Relaxed structures: Ag5SnSe6

One point defect at a time was put into Ag5SnSe6: Ag vacancy (site 1 of 3); Se-on-Ag antisite (site 2 of 3); Se-on-Ag antisite (site 3 of 3). The perfect cell has 36 atoms. Its lattice was held, and the atoms relaxed.

Ag5SnSe6 (C2/m), relaxed in PBEsol:
{"group": "C2/m", "cell": {"a": 6.775, "b": 11.562, "c": 6.757, "beta": 110.36}, "sites": [["Ag", "2a", 0, 0, 0], ["Ag", "4g", 0, 0.3441, 0], ["Ag", "4h", 0, 0.1721, 0.5], ["Se", "4i", 0.2267, 0, 0.7267], ["Se", "8j", 0.231, 0.3335, 0.7632], ["Sn", "2d", 0, 0.5, 0.5]]}

Ag5SnSe6 (C2/m), relaxed in r2SCAN+rVV10:
{"group": "C2/m", "cell": {"a": 6.791, "b": 11.682, "c": 6.801, "beta": 110.05}, "sites": [["Ag", "2a", 0, 0, 0], ["Ag", "4g", 0, 0.344, 0], ["Ag", "4h", 0, 0.1716, 0.5], ["Se", "4i", 0.2358, 0, 0.7246], ["Se", "8j", 0.2321, 0.3366, 0.7584], ["Sn", "2d", 0, 0.5, 0.5]]}

A neutral Ag vacancy (site 1 of 3) in Ag5SnSe6 (C2/m), 36-atom cell, relaxed in r2SCAN:
{"group": "C2/m", "cell": {"a": 13.048, "b": 11.685, "c": 11.377, "beta": 115.51}, "sites": [["Ag", "4g", 0, 0.3443, 0], ["Ag", "4h", 0, 0.326, 0.5], ["Ag", "4i", 0.1678, 0.5, 0.3353], ["Ag", "8j", 0.1636, 0.1735, 0.8311], ["Ag", "8j", 0.1656, 0.1522, 0.3294], ["Se", "4i", 0.0227, 0, 0.7534], ["Se", "4i", 0.145, 0.5, 0.5791], ["Se", "4i", 0.1899, 0.5, 0.092], ["Se", "8j", 0.0052, 0.3385, 0.7756], ["Se", "8j", 0.1591, 0.1626, 0.5534], ["Se", "8j", 0.1801, 0.1699, 0.111], ["Sn", "2c", 0, 0, 0.5], ["Sn", "4i", 0.1697, 0.5, 0.836]]}

A neutral Ag vacancy (site 1 of 3) in Ag5SnSe6 (C2/m), 36-atom cell, relaxed in PBEsol:
{"group": "C2/m", "cell": {"a": 12.837, "b": 11.562, "c": 11.109, "beta": 115.47}, "sites": [["Ag", "4g", 0, 0.342, 0], ["Ag", "4h", 0, 0.3276, 0.5], ["Ag", "4i", 0.1679, 0.5, 0.3361], ["Ag", "8j", 0.1644, 0.1719, 0.8314], ["Ag", "8j", 0.1652, 0.1545, 0.3285], ["Se", "4i", 0.0202, 0, 0.7564], ["Se", "4i", 0.1499, 0.5, 0.5764], ["Se", "4i", 0.183, 0.5, 0.0946], ["Se", "8j", 0.0007, 0.3351, 0.7682], ["Se", "8j", 0.1625, 0.1656, 0.5587], ["Se", "8j", 0.176, 0.1737, 0.1042], ["Sn", "2c", 0, 0, 0.5], ["Sn", "4i", 0.1699, 0.5, 0.8368]]}

A neutral Ag vacancy (site 1 of 3) in Ag5SnSe6 (C2/m), 36-atom cell, relaxed in r2SCAN+rVV10:
{"group": "C2/m", "cell": {"a": 12.953, "b": 11.682, "c": 11.137, "beta": 115.55}, "sites": [["Ag", "4g", 0, 0.3423, 0], ["Ag", "4h", 0, 0.3279, 0.5], ["Ag", "4i", 0.1677, 0.5, 0.3355], ["Ag", "8j", 0.1646, 0.1539, 0.3287], ["Ag", "8j", 0.165, 0.1723, 0.8318], ["Se", "4i", 0.0191, 0, 0.7543], ["Se", "4i", 0.1512, 0.5, 0.5815], ["Se", "4i", 0.1821, 0.5, 0.0888], ["Se", "8j", 0.0026, 0.3381, 0.767], ["Se", "8j", 0.1615, 0.163, 0.5608], ["Se", "8j", 0.1764, 0.1696, 0.103], ["Sn", "2c", 0, 0, 0.5], ["Sn", "4i", 0.1702, 0.5, 0.8366]]}

A neutral Se-on-Ag antisite (site 2 of 3) in Ag5SnSe6 (C2/m), 36-atom cell, relaxed in r2SCAN:
36
Lattice="1.0076 -5.8423 6.4458 1.0076 5.8423 6.4458 -9.3879 0 6.4262" pbc="T T T"
Se -2.273 0.036 1.825
Sn -4.611 0 3.208
Se -0.185 0.036 4.614
Se -3.676 -1.838 4.96
Ag 0.97 -5.786 6.412
Ag 0.99 -1.794 6.425
Se -5.923 -1.656 6.433
Ag -5.923 1.922 6.433
Ag -2.42 0.056 6.473
Se -8.17 -1.838 7.906
Se -1.081 -1.911 7.981
Se -8.024 1.946 7.964
Se -1.049 1.87 7.955
Se -4.525 3.93 8.004
Se -4.767 -0.128 8.158
Ag -3.697 -2.075 9.627
Ag -3.671 2.027 9.626
Ag -7.167 -3.815 9.686
Ag -0.221 -3.804 9.665
Sn -7.235 0 9.657
Sn -0.221 -0.024 9.665
Ag -7.141 3.767 9.685
Ag -0.221 3.815 9.665
Se -2.718 -0.002 10.919
Se -6.071 5.714 11.153
Se -2.813 -3.896 11.347
Se -6.313 -1.912 11.307
Se -6.18 1.86 11.274
Se 0.639 -1.911 11.35
Se 0.606 1.87 11.376
Ag -1.432 -1.794 12.906
Ag -4.915 -0.037 12.879
Ag -8.274 1.756 12.875
Ag -1.556 1.756 12.882
Se -3.651 1.86 14.483
Se -7.112 -0.002 14.839

A neutral Se-on-Ag antisite (site 2 of 3) in Ag5SnSe6 (C2/m), 36-atom cell, relaxed in PBEsol:
36
Lattice="1.0046 -5.7812 6.3396 1.0046 5.7812 6.3396 -9.1576 0 6.2886" pbc="T T T"
Se -2.181 0.009 1.709
Sn -4.525 -0.002 3.145
Se -0.202 0.009 4.614
Se -3.541 -1.895 4.837
Ag 0.996 -5.753 6.316
Se -5.77 -1.757 6.306
Ag 0.993 -1.798 6.335
Ag -2.374 0.028 6.346
Ag -5.77 1.858 6.306
Se -1.101 -1.935 7.828
Se -1.085 1.887 7.812
Se -4.472 3.847 7.816
Se -4.564 -3.868 7.852
Se -4.589 -0.052 7.987
Ag -6.972 -3.778 9.488
Ag -0.187 -3.792 9.501
Ag -3.587 -2.009 9.464
Sn -7.016 -0.002 9.466
Sn -0.187 -0.026 9.501
Ag -3.564 2.003 9.463
Ag -6.948 3.772 9.487
Ag -0.187 3.776 9.501
Se -2.631 0.012 10.835
Se -6.064 -1.935 11.135
Se -5.972 1.914 11.099
Se -2.644 -3.811 11.161
Se 0.727 -1.935 11.173
Se 0.711 1.887 11.189
Ag -4.766 -0.009 12.645
Ag -8.091 1.776 12.622
Ag -1.366 -1.798 12.667
Ag -1.44 1.776 12.669
Se -6.887 -3.811 14.13
Se -6.994 3.886 14.114
Se -6.9 0.012 14.455
Se -4.942 -0.052 17.303

A neutral Se-on-Ag antisite (site 2 of 3) in Ag5SnSe6 (C2/m), 36-atom cell, relaxed in r2SCAN+rVV10:
36
Lattice="1.0193 -5.8409 6.3959 1.0193 5.8409 6.3959 -9.1664 0 6.3248" pbc="T T T"
Se -2.244 0.034 1.738
Sn -4.521 -0.004 3.165
Se -0.132 0.034 4.634
Se -3.525 -1.866 4.876
Se -5.771 -1.698 6.348
Ag -5.771 1.917 6.348
Ag 0.984 -5.795 6.368
Ag 1.016 -1.807 6.387
Ag -2.34 0.046 6.4
Se -8.018 -1.866 7.821
Se -1.089 -1.913 7.917
Se -7.901 1.931 7.86
Se -1.091 1.889 7.919
Se -4.474 3.917 7.924
Se -4.646 -0.104 8.028
Ag -3.558 -2.054 9.54
Sn -7.021 -0.004 9.532
Ag -3.54 2.006 9.528
Ag -6.983 -3.835 9.565
Ag -0.169 -3.818 9.582
Sn -0.169 -0.019 9.582
Ag -6.965 3.787 9.553
Ag -0.169 3.838 9.582
Se -2.567 0.003 10.902
Se -5.935 1.869 11.123
Se -5.877 5.737 11.065
Se -2.622 -3.91 11.233
Se -6.049 -1.924 11.169
Se 0.752 -1.913 11.247
Se 0.754 1.889 11.245
Ag -4.752 -0.024 12.744
Ag -8.065 1.795 12.722
Ag -1.353 -1.807 12.777
Ag -1.439 1.795 12.766
Se -3.569 1.869 14.365
Se -6.937 0.003 14.587

A neutral Se-on-Ag antisite (site 3 of 3) in Ag5SnSe6 (C2/m), 36-atom cell, relaxed in r2SCAN:
36
Lattice="1.0076 -5.8423 6.4458 1.0076 5.8423 6.4458 -9.3879 0 6.4262" pbc="T T T"
Se -2.27 0.013 1.842
Sn -4.632 -0.003 3.207
Se -0.167 0 4.613
Ag 0.983 -5.802 6.45
Ag 0.988 -1.852 6.398
Ag -2.458 0.003 6.439
Ag -5.919 1.828 6.434
Ag 1.003 1.828 6.445
Ag -5.903 -1.852 6.48
Se -8.091 -1.818 7.863
Se -1.095 -1.91 7.954
Se -8.031 1.931 7.973
Se -1.118 1.921 7.98
Se -4.572 3.941 7.99
Se -4.748 0 8.266
Ag -0.212 -3.813 9.672
Ag -3.713 -2.032 9.653
Sn -7.151 -0.025 9.652
Sn -0.284 -0.003 9.671
Ag -3.695 2.029 9.653
Ag -7.151 3.808 9.652
Ag -0.194 3.81 9.672
Se -2.645 0.013 11.037
Se -2.789 -3.921 11.345
Se 0.665 -1.901 11.334
Se -6.272 1.931 11.331
Se -6.212 -1.818 11.442
Se 0.627 1.879 11.385
Se -2.813 3.932 11.371
Ag -1.45 -1.79 12.885
Ag -4.891 0.04 12.875
Ag -1.45 1.766 12.885
Se -3.527 1.879 14.385
Se -7.196 0.035 14.708
Se -6.144 1.762 16.098
Se -5.092 0.035 17.488

A neutral Se-on-Ag antisite (site 3 of 3) in Ag5SnSe6 (C2/m), 36-atom cell, relaxed in PBEsol:
36
Lattice="1.0046 -5.7812 6.3396 1.0046 5.7812 6.3396 -9.1576 0 6.2886" pbc="T T T"
Se -2.199 0.015 1.714
Sn -4.543 -0.008 3.153
Se -0.19 -0.002 4.594
Ag 0.98 -5.751 6.341
Ag -5.76 -1.839 6.339
Ag 0.994 -1.839 6.307
Ag -2.383 -0.001 6.323
Ag -5.761 1.815 6.307
Ag 0.996 1.815 6.338
Se -7.936 -1.871 7.725
Se -4.499 -3.865 7.821
Se -1.12 -1.942 7.796
Se -7.895 1.932 7.797
Se -1.144 1.936 7.824
Se -4.519 3.859 7.82
Se -4.575 -0.002 8.051
Ag -0.178 -3.787 9.501
Ag -3.573 -1.992 9.487
Sn -6.962 -0.01 9.467
Sn -0.223 -0.008 9.492
Ag -3.583 1.994 9.484
Ag -6.962 3.792 9.467
Ag -0.188 3.79 9.498
Se -2.567 0.015 10.931
Se -6.028 1.932 11.137
Se -2.617 -3.846 11.161
Se -5.987 -1.871 11.208
Se 0.758 -1.922 11.165
Se 0.738 1.917 11.164
Se -2.641 3.839 11.189
Ag -4.741 0.03 12.644
Ag -1.378 -1.795 12.662
Ag -1.378 1.791 12.662
Se -6.961 0.017 14.343
Se -5.957 1.845 15.806
Se -4.953 0.017 17.27

A neutral Se-on-Ag antisite (site 3 of 3) in Ag5SnSe6 (C2/m), 36-atom cell, relaxed in r2SCAN+rVV10:
36
Lattice="1.0193 -5.8409 6.3959 1.0193 5.8409 6.3959 -9.1664 0 6.3248" pbc="T T T"
Se -2.247 0.034 1.736
Sn -4.536 -0.004 3.166
Se -0.131 0.001 4.617
Se -3.653 -1.914 4.853
Ag 0.989 -5.818 6.402
Ag -5.76 -1.859 6.383
Ag 1.008 -1.859 6.362
Ag -2.376 0.003 6.372
Ag -5.761 1.839 6.357
Ag 1.009 1.839 6.387
Se -7.936 -1.866 7.801
Se -4.508 -3.939 7.914
Se -1.099 -1.914 7.891
Se -7.901 1.915 7.872
Se -1.128 1.919 7.915
Se -4.507 3.937 7.917
Se -4.621 0.001 8.128
Sn -6.959 -0.019 9.535
Ag -6.959 3.805 9.535
Ag -0.155 -3.825 9.582
Ag -3.575 -2.006 9.571
Sn -0.215 -0.004 9.579
Ag -3.577 2.015 9.559
Ag -0.157 3.835 9.569
Se -2.505 0.034 11.008
Se -2.605 -3.922 11.225
Se 0.775 -1.904 11.224
Se -6.017 1.915 11.197
Se 0.775 1.902 11.226
Se -5.983 -1.866 11.269
Ag -4.722 0.023 12.738
Ag -1.357 -1.813 12.768
Ag -1.357 1.825 12.768
Se -6.974 0.026 14.484
Se -5.94 1.802 15.931
Se -4.906 0.026 17.377
